Computed properties of Ta5Tl3 (Cmmm)

Ta5Tl3 was built from Ti5In3 (Cmmm) by replacing In by Tl, then replacing Ti by Ta.

We optimised the atoms and lattice with plane-wave PBEsol in Quantum ESPRESSO, keeping the symmetry. We then ran r2SCAN (VASP) on the result. For comparison we relaxed it with the machine-learned potential PET-OMat-S.

Computing times, on virtual CPUs of a shared AMD EPYC server
Method | k-points | One run
PBEsol (Quantum ESPRESSO) | 7×7×9 | 3.7 min on 8 CPUs
r2SCAN (VASP) | 7×7×9 | not given
mTASK (VASP) | 7×7×9 | not given
HSE06 (VASP) | 4×4×5 | not given
PET-OMat-S | n/a | under 1 s on 1 CPU
One run is the wall time to compute the 8-atom cell from scratch, at fixed geometry with those k-points, plus any analysis of its bands, orbitals and charges, which differs between methods.

The cell's proportions changed by 32% as it relaxed. The density of states is a broadened average over interpolated bands, and can be 20% or more from the value at the Fermi level itself.

{"space_group": "Cmmm (No. 65)", "abc_angstrom": [8.973, 9.04, 3.751], "angles": [90, 90, 90], "sites": [["Ta", "2a", 0, 0, 0], ["Ta", "4e", 0.25, 0.25, 0], ["Ta", "4h", 0.2442, 0, 0.5], ["Tl", "2b", 0, 0.5, 0], ["Tl", "4j", 0, 0.2411, 0.5]]}

Formation energy (eV/atom): PBEsol gives 0.390, PET-OMat-S gives 0.457
Volume per atom (Å³): PBEsol gives 19.02, PET-OMat-S gives 19.79
Bulk modulus (GPa): PET-OMat-S gives 146
Density of states within 0.4 eV of E_F (states/eV per atom): PBEsol gives 0.58, r2SCAN gives 0.51

It has no band gap in PBEsol, and the states at the Fermi level are mainly Ta d.

At 0 K, PET-OMat-S finds no imaginary vibration in a supercell of 64 atoms. In PBEsol it is unstable against its elements.